Relaxed structures: Cs3KS2

In Cs3KS2, one Cs atom in 12 (site 2 of 3) was replaced by Rb, Sr or Ba. All runs used one cell of 24 atoms, in which the atoms and the lattice relaxed.

Rb substituting for Cs (site 2 of 3) in Cs3KS2 (P-4m2), 1 in 12, relaxed in r2SCAN:
{"group": "I-4m2", "cell": {"a": 11.293, "c": 15.959}, "sites": [["Cs", "2a", 0, 0, 0], ["Cs", "2c", 0, 0.5, 0.25], ["Cs", "2d", 0, 0.5, 0.75], ["Cs", "4e", 0, 0, 0.2502], ["Cs", "4f", 0, 0.5, 0.5006], ["Cs", "8g", 0.2498, 0.2498, 0.5], ["K", "8h", 0.2486, 0.2514, 0.75], ["Rb", "2b", 0, 0, 0.5], ["S", "8i", 0, 0.247, 0.3716], ["S", "8i", 0, 0.2502, 0.8693]]}

Rb substituting for Cs (site 2 of 3) in Cs3KS2 (P-4m2), 1 in 12, relaxed in PBEsol:
{"group": "I-4m2", "cell": {"a": 11.108, "c": 15.699}, "sites": [["Cs", "2a", 0, 0, 0], ["Cs", "2c", 0, 0.5, 0.25], ["Cs", "2d", 0, 0.5, 0.75], ["Cs", "4e", 0, 0, 0.25], ["Cs", "4f", 0, 0.5, 0.5006], ["Cs", "8g", 0.25, 0.25, 0.5], ["K", "8h", 0.2488, 0.2512, 0.75], ["Rb", "2b", 0, 0, 0.5], ["S", "8i", 0, 0.2473, 0.3718], ["S", "8i", 0, 0.2502, 0.8698]]}

Sr substituting for Cs (site 2 of 3) in Cs3KS2 (P-4m2), 1 in 12, spin-polarized, relaxed in r2SCAN:
{"group": "I-4m2", "cell": {"a": 11.35, "c": 16.043}, "sites": [["Cs", "2a", 0, 0, 0], ["Cs", "2c", 0, 0.5, 0.25], ["Cs", "2d", 0, 0.5, 0.75], ["Cs", "4e", 0, 0, 0.2449], ["Cs", "4f", 0, 0.5, 0.5038], ["Cs", "8g", 0.2426, 0.2426, 0], ["K", "8h", 0.2374, 0.2626, 0.75], ["S", "8i", 0, 0.2194, 0.3899], ["S", "8i", 0, 0.2527, 0.8677], ["Sr", "2b", 0, 0, 0.5]]}

Sr substituting for Cs (site 2 of 3) in Cs3KS2 (P-4m2), 1 in 12, spin-polarized, relaxed in PBEsol:
{"group": "I-4m2", "cell": {"a": 11.159, "c": 15.782}, "sites": [["Cs", "2b", 0, 0, 0.5], ["Cs", "2c", 0, 0.5, 0.25], ["Cs", "2d", 0, 0.5, 0.75], ["Cs", "4e", 0, 0, 0.2552], ["Cs", "4f", 0, 0.5, 0.0039], ["Cs", "8g", 0.2426, 0.2426, 0.5], ["K", "8h", 0.2387, 0.2613, 0.25], ["S", "8i", 0, 0.2209, 0.8891], ["S", "8i", 0, 0.2525, 0.3684], ["Sr", "2a", 0, 0, 0]]}

Ba substituting for Cs (site 2 of 3) in Cs3KS2 (P-4m2), 1 in 12, spin-polarized, relaxed in r2SCAN:
{"group": "I-4m2", "cell": {"a": 11.375, "c": 16.061}, "sites": [["Ba", "2b", 0, 0, 0.5], ["Cs", "2a", 0, 0, 0], ["Cs", "2c", 0, 0.5, 0.25], ["Cs", "2d", 0, 0.5, 0.75], ["Cs", "4e", 0, 0, 0.2441], ["Cs", "4f", 0, 0.5, 0.5031], ["Cs", "8g", 0.2421, 0.2421, 0], ["K", "8h", 0.2399, 0.2601, 0.75], ["S", "8i", 0, 0.228, 0.3844], ["S", "8i", 0, 0.252, 0.8682]]}

Ba substituting for Cs (site 2 of 3) in Cs3KS2 (P-4m2), 1 in 12, spin-polarized, relaxed in PBEsol:
{"group": "I-4m2", "cell": {"a": 11.18, "c": 15.8}, "sites": [["Ba", "2b", 0, 0, 0.5], ["Cs", "2a", 0, 0, 0], ["Cs", "2c", 0, 0.5, 0.25], ["Cs", "2d", 0, 0.5, 0.75], ["Cs", "4e", 0, 0, 0.2441], ["Cs", "4f", 0, 0.5, 0.5031], ["Cs", "8g", 0.2422, 0.2422, 0], ["K", "8h", 0.241, 0.259, 0.75], ["S", "8i", 0, 0.2289, 0.3841], ["S", "8i", 0, 0.2518, 0.8689]]}
